Relaxed structures: Cd2Ge2PAs3

In Cd2Ge2PAs3, every Cd atom was replaced by Ca, Sn or Pb. Each began in the structure of Cd2Ge2PAs3, and the atoms and the lattice relaxed within its symmetry.

Cd2Ge2PAs3 (C2), relaxed in B3PW91 (VASP):
{"group": "C2", "cell": {"a": 12.657, "b": 5.948, "c": 5.909, "beta": 117.29}, "sites": [["As", "2a", 0, 0.2902, 0], ["As", "4c", 0.2496, 0.762, 0.2769], ["Cd", "4c", 0.121, 0.0015, 0.8619], ["Ge", "4c", 0.1234, 0.514, 0.3782], ["P", "2b", 0, 0.7237, 0.5]]}

Ca2Ge2PAs3 (C2), unstable to distortion according to a learned potential, relaxed in r2SCAN (our DFT code):
{"group": "C2", "cell": {"a": 10.794, "b": 6.839, "c": 6.839, "beta": 127.67}, "sites": [["As", "2a", 0, 0.3252, 0], ["As", "4c", 0.2486, 0.7632, 0.3102], ["Ca", "4c", 0.1154, 0.0001, 0.8601], ["Ge", "4c", 0.1219, 0.5125, 0.3763], ["P", "2b", 0, 0.6924, 0.5]]}

Ca2Ge2PAs3 (C2), unstable to distortion according to a learned potential, relaxed in B3PW91 (VASP):
{"group": "C2", "cell": {"a": 10.943, "b": 6.825, "c": 6.819, "beta": 126.97}, "sites": [["As", "2a", 0, 0.3255, 0], ["As", "4c", 0.2488, 0.7628, 0.3104], ["Ca", "4c", 0.1162, 0, 0.8609], ["Ge", "4c", 0.1219, 0.5126, 0.3769], ["P", "2b", 0, 0.6925, 0.5]]}

Ca2Ge2PAs3 (C2), unstable to distortion according to a learned potential, relaxed in HSE06 (our DFT code):
{"group": "C2", "cell": {"a": 10.838, "b": 6.833, "c": 6.831, "beta": 127.44}, "sites": [["As", "2a", 0, 0.3261, 0], ["As", "4c", 0.2487, 0.7631, 0.3109], ["Ca", "4c", 0.1156, 0.9998, 0.8601], ["Ge", "4c", 0.1219, 0.5125, 0.3765], ["P", "2b", 0, 0.6921, 0.5]]}

Sn2Ge2PAs3 (C2), unstable to distortion according to a learned potential, relaxed in PBEsol (our DFT code):
{"group": "C2", "cell": {"a": 10.351, "b": 6.884, "c": 6.798, "beta": 129.52}, "sites": [["As", "2a", 0, 0.3104, 0], ["As", "4c", 0.2468, 0.2608, 0.7059], ["Ge", "4c", 0.1221, 0.516, 0.3784], ["P", "2b", 0, 0.7148, 0.5], ["Sn", "4c", 0.1136, 0.9952, 0.8573]]}

Sn2Ge2PAs3 (C2), unstable to distortion according to a learned potential, relaxed in HSE06 (our DFT code):
{"group": "C2", "cell": {"a": 10.676, "b": 6.873, "c": 6.784, "beta": 127.99}, "sites": [["As", "2a", 0, 0.3184, 0], ["As", "4c", 0.2484, 0.2621, 0.6987], ["Ge", "4c", 0.1221, 0.5156, 0.3773], ["P", "2b", 0, 0.7054, 0.5], ["Sn", "4c", 0.1147, 0.9949, 0.856]]}

Pb2Ge2PAs3 (C2), unstable to distortion according to a learned potential, relaxed in r2SCAN (our DFT code):
{"group": "C2", "cell": {"a": 10.836, "b": 6.98, "c": 6.921, "beta": 127.83}, "sites": [["As", "2a", 0, 0.3308, 0], ["As", "4c", 0.2499, 0.2643, 0.6846], ["Ge", "4c", 0.1218, 0.5146, 0.376], ["P", "2b", 0, 0.6908, 0.5], ["Pb", "4c", 0.1184, 0.9948, 0.8603]]}

Pb2Ge2PAs3 (C2), unstable to distortion according to a learned potential, relaxed in HSE06 (our DFT code):
{"group": "C2", "cell": {"a": 10.766, "b": 6.99, "c": 6.934, "beta": 128.0}, "sites": [["As", "2a", 0, 0.3316, 0], ["As", "4c", 0.2498, 0.7656, 0.3157], ["Ge", "4c", 0.1218, 0.5149, 0.3755], ["P", "2b", 0, 0.6906, 0.5], ["Pb", "4c", 0.1183, 0.993, 0.8595]]}

Pb2Ge2PAs3 (C2), held on the lattice of Cd2Ge2PAs3, relaxed in PBEsol (our DFT code):
{"group": "C2", "cell": {"a": 12.587, "b": 5.906, "c": 5.862, "beta": 117.26}, "sites": [["As", "2a", 0, 0.2136, 0], ["As", "4c", 0.177, 0.8682, 0.2956], ["Ge", "4c", 0.1246, 0.4763, 0.3619], ["P", "2b", 0, 0.6582, 0.5], ["Pb", "4c", 0.1515, 0.004, 0.7966]]}

Pb2Ge2PAs3 (C2), held on the lattice of Cd2Ge2PAs3, relaxed in r2SCAN (our DFT code):
{"group": "C2", "cell": {"a": 12.595, "b": 5.945, "c": 5.904, "beta": 117.45}, "sites": [["As", "2a", 0, 0.2297, 0], ["As", "4c", 0.1792, 0.8634, 0.303], ["Ge", "4c", 0.125, 0.4801, 0.3639], ["P", "2b", 0, 0.6543, 0.5], ["Pb", "4c", 0.1494, 0.999, 0.8082]]}

Pb2Ge2PAs3 (C2), held on the lattice of Cd2Ge2PAs3, relaxed in HSE06 (our DFT code):
{"group": "C2", "cell": {"a": 12.609, "b": 5.948, "c": 5.908, "beta": 117.43}, "sites": [["As", "2a", 0, 0.2297, 0], ["As", "4c", 0.1777, 0.8657, 0.3066], ["Ge", "4c", 0.1252, 0.4798, 0.3642], ["P", "2b", 0, 0.6552, 0.5], ["Pb", "4c", 0.1498, 0.9965, 0.8113]]}
